Relaxed structures: Mg3SSe2

In Mg3SSe2, every Mg atom was replaced by Ca, Sr or Ba. Each began in the structure of Mg3SSe2, and the atoms and the lattice relaxed within its symmetry.

Mg3SSe2 (Immm), relaxed in PBEsol+D3 (SIESTA):
{"group": "Immm", "cell": {"a": 3.787, "b": 5.366, "c": 11.371}, "sites": [["Mg", "2a", 0, 0, 0], ["Mg", "4i", 0, 0, 0.3425], ["S", "2d", 0, 0.5, 0], ["Se", "4j", 0, 0.5, 0.3321]]}

Ca3SSe2 (Immm), relaxed in LDA (Quantum ESPRESSO):
{"group": "Immm", "cell": {"a": 4.037, "b": 5.721, "c": 12.127}, "sites": [["Ca", "2a", 0, 0, 0], ["Ca", "4i", 0, 0, 0.3396], ["S", "2d", 0, 0.5, 0], ["Se", "4j", 0, 0.5, 0.3321]]}

Ca3SSe2 (Immm), relaxed in PBEsol+D3 (SIESTA):
{"group": "Immm", "cell": {"a": 4.07, "b": 5.766, "c": 12.224}, "sites": [["Ca", "2a", 0, 0, 0], ["Ca", "4i", 0, 0, 0.34], ["S", "2d", 0, 0.5, 0], ["Se", "4j", 0, 0.5, 0.3321]]}

Sr3SSe2 (Immm), relaxed in LDA (Quantum ESPRESSO):
{"group": "Immm", "cell": {"a": 4.274, "b": 6.055, "c": 12.837}, "sites": [["S", "2d", 0, 0.5, 0], ["Se", "4j", 0, 0.5, 0.3321], ["Sr", "2a", 0, 0, 0], ["Sr", "4i", 0, 0, 0.339]]}

Sr3SSe2 (Immm), relaxed in PBEsol+D3 (SIESTA):
{"group": "Immm", "cell": {"a": 4.301, "b": 6.096, "c": 12.924}, "sites": [["S", "2d", 0, 0.5, 0], ["Se", "4j", 0, 0.5, 0.332], ["Sr", "2a", 0, 0, 0], ["Sr", "4i", 0, 0, 0.3393]]}

Ba3SSe2 (Immm), relaxed in PBEsol+D3 (SIESTA):
{"group": "Immm", "cell": {"a": 4.554, "b": 6.454, "c": 13.684}, "sites": [["Ba", "2a", 0, 0, 0], ["Ba", "4i", 0, 0, 0.3389], ["S", "2d", 0, 0.5, 0], ["Se", "4j", 0, 0.5, 0.3319]]}
